Relaxed structures: Sc3Ru4Si

One point defect at a time was put into Sc3Ru4Si: Ru-on-Si antisite; Sc vacancy (14-fold site). The perfect cell has 32 atoms. Its lattice was held, and the atoms relaxed.

Sc3Ru4Si (P4/mmm), relaxed in r2SCAN (VASP):
{"group": "P4/mmm", "cell": {"a": 3.119, "c": 12.583}, "sites": [["Ru", "2h", 0.5, 0.5, 0.1295], ["Ru", "2h", 0.5, 0.5, 0.393], ["Sc", "1a", 0, 0, 0], ["Sc", "2g", 0, 0, 0.2575], ["Si", "1b", 0, 0, 0.5]]}

Sc3Ru4Si (P4/mmm), relaxed in PBEsol (Quantum ESPRESSO):
{"group": "P4/mmm", "cell": {"a": 3.092, "c": 12.469}, "sites": [["Ru", "2h", 0.5, 0.5, 0.1295], ["Ru", "2h", 0.5, 0.5, 0.3922], ["Sc", "1a", 0, 0, 0], ["Sc", "2g", 0, 0, 0.257], ["Si", "1b", 0, 0, 0.5]]}

A neutral Ru-on-Si antisite in Sc3Ru4Si (P4/mmm), 32-atom cell, relaxed in r2SCAN (VASP):
{"group": "I4/mmm", "cell": {"a": 6.238, "c": 25.165}, "sites": [["Ru", "2a", 0, 0, 0], ["Ru", "16m", 0.2452, 0.2452, 0.4458], ["Ru", "16m", 0.2494, 0.2494, 0.3149], ["Sc", "4d", 0, 0.5, 0.25], ["Sc", "4e", 0, 0, 0.1217], ["Sc", "4e", 0, 0, 0.2494], ["Sc", "4e", 0, 0, 0.3772], ["Sc", "8g", 0, 0.5, 0.1211], ["Si", "2b", 0, 0, 0.5], ["Si", "4c", 0, 0.5, 0]]}

A neutral Ru-on-Si antisite in Sc3Ru4Si (P4/mmm), 32-atom cell, relaxed in PBEsol (Quantum ESPRESSO):
{"group": "I4/mmm", "cell": {"a": 6.183, "c": 24.938}, "sites": [["Ru", "2a", 0, 0, 0], ["Ru", "16m", 0.2455, 0.2455, 0.4454], ["Ru", "16m", 0.2494, 0.2494, 0.3149], ["Sc", "4d", 0, 0.5, 0.25], ["Sc", "4e", 0, 0, 0.1218], ["Sc", "4e", 0, 0, 0.2494], ["Sc", "4e", 0, 0, 0.377], ["Sc", "8g", 0, 0.5, 0.1213], ["Si", "2b", 0, 0, 0.5], ["Si", "4c", 0, 0.5, 0]]}

A neutral Sc vacancy (14-fold site) in Sc3Ru4Si (P4/mmm), 32-atom cell, relaxed in r2SCAN (VASP):
{"group": "I4mm", "cell": {"a": 6.238, "c": 25.165}, "sites": [["Ru", "8c", 0.2415, 0.2415, 0.0662], ["Ru", "8c", 0.2444, 0.2444, 0.196], ["Ru", "8c", 0.2476, 0.2476, 0.8028], ["Ru", "8c", 0.2494, 0.2494, 0.4353], ["Sc", "2a", 0, 0, 0.3705], ["Sc", "2a", 0, 0, 0.5012], ["Sc", "2a", 0, 0, 0.6277], ["Sc", "2a", 0, 0, 0.8711], ["Sc", "2a", 0, 0, 0.9997], ["Sc", "4b", 0, 0.5, 0.0006], ["Sc", "4b", 0, 0.5, 0.1302], ["Sc", "4b", 0, 0.5, 0.3712], ["Si", "2a", 0, 0, 0.2498], ["Si", "2a", 0, 0, 0.7463], ["Si", "4b", 0, 0.5, 0.2498]]}

A neutral Sc vacancy (14-fold site) in Sc3Ru4Si (P4/mmm), 32-atom cell, relaxed in PBEsol (Quantum ESPRESSO):
{"group": "I4mm", "cell": {"a": 6.183, "c": 24.938}, "sites": [["Ru", "8c", 0.2421, 0.2421, 0.0665], ["Ru", "8c", 0.2442, 0.2442, 0.1954], ["Ru", "8c", 0.2478, 0.2478, 0.803], ["Ru", "8c", 0.2495, 0.2495, 0.4354], ["Sc", "2a", 0, 0, 0.0002], ["Sc", "2a", 0, 0, 0.3707], ["Sc", "2a", 0, 0, 0.5012], ["Sc", "2a", 0, 0, 0.6277], ["Sc", "2a", 0, 0, 0.8714], ["Sc", "4b", 0, 0.5, 0.0007], ["Sc", "4b", 0, 0.5, 0.1298], ["Sc", "4b", 0, 0.5, 0.3714], ["Si", "2a", 0, 0, 0.2499], ["Si", "2a", 0, 0, 0.7463], ["Si", "4b", 0, 0.5, 0.2496]]}
